BiGaTe3 (R3m)

BiGaTe3 was built from BiSbTe3 (R3m; itself made from Bi2Te3 by substitution) by replacing Sb by Ga.

How was it computed?
We optimised the atoms and lattice with plane-wave r2SCAN in VASP, keeping the symmetry. We then ran the hybrid HSE06 (VASP) on the result. For comparison we relaxed it with PBEsol (VASP) and the machine-learned potential PET-OMAD-S.

Computing times, on virtual CPUs of a shared AMD EPYC server
Method | k-points | One run
r2SCAN (VASP) | 9×9×9 | not given
r2SCAN (GPAW) | 9×9×9 | 9.2 min on 8 CPUs
PBEsol (VASP) | 9×9×9 | not given
LAK (VASP) | 9×9×9 | not given
MS-PBEl (VASP) | 9×9×9 | not given
HSE06 (VASP) | 8×8×8 | not given
PET-OMAD-S | n/a | under 1 s on 1 CPU
One run is the wall time to compute the 5-atom cell from scratch, at fixed geometry with those k-points, plus any analysis of its bands, orbitals and charges, which differs between methods. HSE06 (VASP) takes its exact exchange from every second k-point along each axis.

A machine-learned potential finds that this structure, once disturbed, distorts and gains at least 22 meV per atom. HSE06 tends to make a metal's bands too wide and its moments too large, so a GGA is often nearer to measurement. The density of states is a broadened average over interpolated bands, and can be 20% or more from the value at the Fermi level itself.

Where are the atoms?
Trigonal, R3m (No. 160, hexagonal axes), with a = 4.258 Å, c = 28.442 Å
Ga 3a (0, 0, 0.5992)
Te 3a (0, 0, 0.3944), 3a (0, 0, 0.7987), 3a (0, 0, 0.9824)
Bi 3a (0, 0, 0.2003)

What does the calculation predict?
Property | r2SCAN | HSE06 | PBEsol | PET-OMAD-S
Formation energy (eV/atom) | 0.035 | n/a | −0.005 | −0.032
Volume per atom (Å³) | 29.77 | n/a | 28.70 | 28.77
Density of states at E_F (states/eV per atom) | 0.62 | 0.55 | 0.64 | n/a

It has no band gap in r2SCAN, and the states at the Fermi level are mainly Te p. It has none in HSE06 either.

What is known of its stability?
At 0 K, PET-OMAD-S finds it unstable against strain. In r2SCAN it is unstable against its elements.